Crystal record: SrZnAlSi2 (P3m1)

The starting structure is that of SrAl2Si2 (P-3m1), with 1/2 of the Al replaced by Zn in one ordered arrangement.

How was it computed?
Structure relaxed by PBE in the program VASP. Relaxed separately: the machine-learned potential SevenNet-l3i5.

Computing times, on virtual CPUs of a shared server
Method | k-points | One run
PBE (VASP) | 10×10×5 | not given
r2SCAN (GPAW) | 10×10×5 | 3.1 min on 2 CPUs
SevenNet-l3i5 | n/a | under 1 s on 1 CPU
One run is the wall time to compute the 5-atom cell from scratch, at fixed geometry with those k-points, plus any analysis of its bands, orbitals and charges, which differs between methods.

The density of states is a broadened average over interpolated bands, and can be 20% or more from the value at the Fermi level itself.

What does the calculation predict?
Property | PBE | SevenNet-l3i5
Formation energy (eV/atom) | −0.193 | −0.235
Volume per atom (Å³) | 22.59 | 22.79
Bulk modulus (GPa) | 55 | 54
Density of states at E_F (states/eV per atom) | 0.37 | n/a
Shear modulus (GPa) | 26 | 20
Debye temperature from elasticity (K) | 321 | 287
Highest phonon at Γ (cm⁻¹) | 350 | 299

It has no band gap in PBE, and the states at the Fermi level are mainly Si p.

What is known of its stability?
At 0 K, PBE finds no imaginary vibration at the zone centre.

Where are the atoms?
The crystal is trigonal (P3m1). Its primitive cell in fractional coordinates:
a, b, c = 4.158, 4.158, 7.545 Å; α, β, γ = 90°, 90°, 120°
Al 0.6667 0.3333 0.6153
Si 0 0 0.7233
Si 0.6667 0.3333 0.2793
Zn 0 0 0.3798
Sr 0.3333 0.6667 0.0023